Relaxed structures: Hf4Co7Ge6

In Hf4Co7Ge6, one Co atom in 14 (6-fold site) was replaced by As, Sn or Sb. All runs used one cell of 34 atoms, in which the atoms and the lattice relaxed.

As substituting for Co (6-fold site) in Hf4Co7Ge6 (Im-3m), 1 in 14, spin-polarized, relaxed in r2SCAN:
{"group": "Pm-3m", "cell": {"a": 7.924}, "sites": [["As", "1a", 0, 0, 0], ["Co", "1b", 0.5, 0.5, 0.5], ["Co", "12h", 0, 0.2551, 0.5], ["Ge", "6e", 0, 0, 0.3312], ["Ge", "6f", 0.1889, 0.5, 0.5], ["Hf", "8g", 0.2554, 0.2554, 0.2554]]}

As substituting for Co (6-fold site) in Hf4Co7Ge6 (Im-3m), 1 in 14, spin-polarized, relaxed in PBEsol:
{"group": "Pm-3m", "cell": {"a": 7.836}, "sites": [["As", "1a", 0, 0, 0], ["Co", "1b", 0.5, 0.5, 0.5], ["Co", "12h", 0, 0.2522, 0.5], ["Ge", "6e", 0, 0, 0.333], ["Ge", "6f", 0.1806, 0.5, 0.5], ["Hf", "8g", 0.2538, 0.2538, 0.2538]]}

Sn substituting for Co (6-fold site) in Hf4Co7Ge6 (Im-3m), 1 in 14, relaxed in r2SCAN:
{"group": "Pm-3m", "cell": {"a": 7.888}, "sites": [["Co", "1b", 0.5, 0.5, 0.5], ["Co", "12h", 0, 0.2531, 0.5], ["Ge", "6e", 0, 0, 0.3386], ["Ge", "6f", 0.1797, 0.5, 0.5], ["Hf", "8g", 0.2547, 0.2547, 0.2547], ["Sn", "1a", 0, 0, 0]]}

Sn substituting for Co (6-fold site) in Hf4Co7Ge6 (Im-3m), 1 in 14, relaxed in PBEsol:
{"group": "Pm-3m", "cell": {"a": 7.853}, "sites": [["Co", "1b", 0.5, 0.5, 0.5], ["Co", "12h", 0, 0.2535, 0.5], ["Ge", "6e", 0, 0, 0.3381], ["Ge", "6f", 0.1813, 0.5, 0.5], ["Hf", "8g", 0.2538, 0.2538, 0.2538], ["Sn", "1a", 0, 0, 0]]}

Sb substituting for Co (6-fold site) in Hf4Co7Ge6 (Im-3m), 1 in 14, relaxed in r2SCAN:
{"group": "Pm-3m", "cell": {"a": 7.902}, "sites": [["Co", "1b", 0.5, 0.5, 0.5], ["Co", "12h", 0, 0.2536, 0.5], ["Ge", "6e", 0, 0, 0.3397], ["Ge", "6f", 0.1792, 0.5, 0.5], ["Hf", "8g", 0.2566, 0.2566, 0.2566], ["Sb", "1a", 0, 0, 0]]}

Sb substituting for Co (6-fold site) in Hf4Co7Ge6 (Im-3m), 1 in 14, relaxed in PBEsol:
{"group": "Pm-3m", "cell": {"a": 7.867}, "sites": [["Co", "1b", 0.5, 0.5, 0.5], ["Co", "12h", 0, 0.2541, 0.5], ["Ge", "6e", 0, 0, 0.3391], ["Ge", "6f", 0.1809, 0.5, 0.5], ["Hf", "8g", 0.2552, 0.2552, 0.2552], ["Sb", "1a", 0, 0, 0]]}
